Relaxed structures: AgGaO2

Shear strain was applied to AgGaO2 between [11-20] and [0001]. The strain is the decrease of the right angle between them, in hundredths of a radian. Only the atoms relaxed in the strained cells.

AgGaO2 (R-3m), relaxed in PBEsol+D3(BJ) (VASP):
{"group": "R-3m", "cell": {"a": 2.961, "c": 18.441}, "sites": [["Ag", "3a", 0, 0, 0], ["Ga", "3b", 0, 0, 0.5], ["O", "6c", 0, 0, 0.112]]}

AgGaO2 (R-3m), +1.5% shear strain between [11-20] and [0001], relaxed in HSE06 (our DFT code):
{"group": "P-1", "cell": {"a": 2.997, "b": 2.997, "c": 6.403, "alpha": 89.59, "beta": 76.89, "gamma": 60.0}, "sites": [["Ag", "1a", 0, 0, 0], ["Ga", "1g", 0, 0.5, 0.5], ["O", "2i", 0.2305, 0.8824, 0.6613]]}

AgGaO2 (R-3m), +1.5% shear strain between [11-20] and [0001], relaxed in PBEsol (our DFT code):
{"group": "P-1", "cell": {"a": 2.985, "b": 2.985, "c": 6.389, "alpha": 89.59, "beta": 76.92, "gamma": 60.0}, "sites": [["Ag", "1a", 0, 0, 0], ["Ga", "1g", 0, 0.5, 0.5], ["O", "2i", 0.2293, 0.883, 0.663]]}

AgGaO2 (R-3m), +1.5% shear strain between [11-20] and [0001], relaxed in r2SCAN (our DFT code):
{"group": "P-1", "cell": {"a": 2.984, "b": 2.984, "c": 6.422, "alpha": 89.58, "beta": 76.99, "gamma": 60.0}, "sites": [["Ag", "1a", 0, 0, 0], ["Ga", "1g", 0, 0.5, 0.5], ["O", "2i", 0.2304, 0.8824, 0.6615]]}

AgGaO2 (R-3m), +1.5% shear strain between [11-20] and [0001], relaxed in PBEsol+D3(BJ) (VASP):
{"group": "P-1", "cell": {"a": 2.961, "b": 2.961, "c": 6.359, "alpha": 89.58, "beta": 76.96, "gamma": 60.0}, "sites": [["Ag", "1a", 0, 0, 0], ["Ga", "1g", 0, 0.5, 0.5], ["O", "2i", 0.2288, 0.8832, 0.6641]]}

AgGaO2 (R-3m), +3% shear strain between [11-20] and [0001], relaxed in HSE06 (our DFT code):
{"group": "P-1", "cell": {"a": 2.997, "b": 2.997, "c": 6.381, "alpha": 89.17, "beta": 77.27, "gamma": 60.01}, "sites": [["Ag", "1a", 0, 0, 0], ["Ga", "1g", 0, 0.5, 0.5], ["O", "2i", 0.2351, 0.8778, 0.6613]]}

AgGaO2 (R-3m), +3% shear strain between [11-20] and [0001], relaxed in PBEsol (our DFT code):
{"group": "P-1", "cell": {"a": 2.985, "b": 2.985, "c": 6.367, "alpha": 89.17, "beta": 77.3, "gamma": 60.01}, "sites": [["Ag", "1a", 0, 0, 0], ["Ga", "1g", 0, 0.5, 0.5], ["O", "2i", 0.2339, 0.8784, 0.6631]]}

AgGaO2 (R-3m), +3% shear strain between [11-20] and [0001], relaxed in r2SCAN (our DFT code):
{"group": "P-1", "cell": {"a": 2.984, "b": 2.984, "c": 6.401, "alpha": 89.17, "beta": 77.38, "gamma": 60.01}, "sites": [["Ag", "1a", 0, 0, 0], ["Ga", "1g", 0, 0.5, 0.5], ["O", "2i", 0.2351, 0.8777, 0.6616]]}

AgGaO2 (R-3m), +3% shear strain between [11-20] and [0001], relaxed in PBEsol+D3(BJ) (VASP):
{"group": "P-1", "cell": {"a": 2.961, "b": 2.961, "c": 6.338, "alpha": 89.17, "beta": 77.35, "gamma": 60.01}, "sites": [["Ag", "1a", 0, 0, 0], ["Ga", "1g", 0, 0.5, 0.5], ["O", "2i", 0.2336, 0.8783, 0.6642]]}

AgGaO2 (R-3m), +4.5% shear strain between [11-20] and [0001], relaxed in HSE06 (our DFT code):
{"group": "P-1", "cell": {"a": 2.998, "b": 2.998, "c": 6.36, "alpha": 88.75, "beta": 77.66, "gamma": 60.01}, "sites": [["Ag", "1a", 0, 0, 0], ["Ga", "1g", 0, 0.5, 0.5], ["O", "2i", 0.2397, 0.8731, 0.6614]]}

AgGaO2 (R-3m), +4.5% shear strain between [11-20] and [0001], relaxed in PBEsol (our DFT code):
{"group": "P-1", "cell": {"a": 2.985, "b": 2.985, "c": 6.347, "alpha": 88.75, "beta": 77.68, "gamma": 60.01}, "sites": [["Ag", "1a", 0, 0, 0], ["Ga", "1g", 0, 0.5, 0.5], ["O", "2i", 0.2385, 0.8738, 0.6632]]}

AgGaO2 (R-3m), +4.5% shear strain between [11-20] and [0001], relaxed in r2SCAN (our DFT code):
{"group": "P-1", "cell": {"a": 2.984, "b": 2.984, "c": 6.38, "alpha": 88.75, "beta": 77.76, "gamma": 60.01}, "sites": [["Ag", "1a", 0, 0, 0], ["Ga", "1g", 0, 0.5, 0.5], ["O", "2i", 0.2398, 0.8729, 0.6617]]}

AgGaO2 (R-3m), +4.5% shear strain between [11-20] and [0001], relaxed in PBEsol+D3(BJ) (VASP):
{"group": "P-1", "cell": {"a": 2.961, "b": 2.961, "c": 6.318, "alpha": 88.75, "beta": 77.73, "gamma": 60.01}, "sites": [["Ag", "1a", 0, 0, 0], ["Ga", "1g", 0, 0.5, 0.5], ["O", "2i", 0.2383, 0.8735, 0.6643]]}

AgGaO2 (R-3m), +4.5% shear strain between [11-20] and [0001], relaxed in LDA (CP2K):
{"group": "P-1", "cell": {"a": 2.965, "b": 2.965, "c": 6.317, "alpha": 88.75, "beta": 77.71, "gamma": 60.01}, "sites": [["Ag", "1a", 0, 0, 0], ["Ga", "1g", 0, 0.5, 0.5], ["O", "2i", 0.2386, 0.8736, 0.6632]]}
